Computed properties of Bi2MnFeO6 (P4/mmm)

This crystal was modelled from La2TiAlO6 (P4/mmm; itself made from LaTiO3 by substitution) by replacing Al by Fe, then replacing Ti by Mn, then replacing La by Bi.

VASP relaxed the cell in PBE, with PBE PAW potentials (O, Mn_pv, Fe, Bi_d), a 520 eV cutoff, Gaussian smearing of 0.1 eV. A copy was also relaxed with the machine-learned potential CHGNet 0.3.0.

Computing times, on virtual CPUs of a shared server
Method | k-points | One run
PBE (VASP) | 8×8×4 | 2 min on 6 CPUs
CHGNet 0.3.0 | n/a | under 1 s on 1 CPU
One run is the wall time to compute the 10-atom cell from scratch, at fixed geometry with those k-points, plus any analysis of its bands, orbitals and charges, which differs between methods.

A machine-learned potential finds that this structure, once disturbed, distorts and gains at least 182 meV per atom. PBE often misses the gap of magnetic compounds like this one. The formation energy's elemental references include antiferromagnetic fcc Mn. The density of states is a broadened average over interpolated bands, and can be 20% or more from the value at the Fermi level itself. The spins were started parallel, and another order may lie lower.

The crystal is tetragonal (P4/mmm). Its primitive cell in POSCAR format:
Bi2MnFeO6
1.0
3.8599 0 0
0 3.8599 0
0 0 7.8152
O Fe Mn Bi
6 1 1 2
Direct
0.5 0.5 0.753
0 0.5 0
0.5 0 0
0.5 0.5 0.247
0 0.5 0.5
0.5 0 0.5
0.5 0.5 0.5
0.5 0.5 0
0 0 0.7467
0 0 0.2533

Formation energy (eV/atom): PBE gives −1.193
Spin moment per atom (μB): PBE gives 0.65
Volume per atom (Å³): PBE gives 11.64, CHGNet 0.3.0 gives 12.10
Density of states at E_F (states/eV per atom): PBE gives 0.37

It has no band gap in PBE.

At 0 K, CHGNet 0.3.0 finds it unstable, with imaginary vibration at the zone centre (down to 242i cm⁻¹).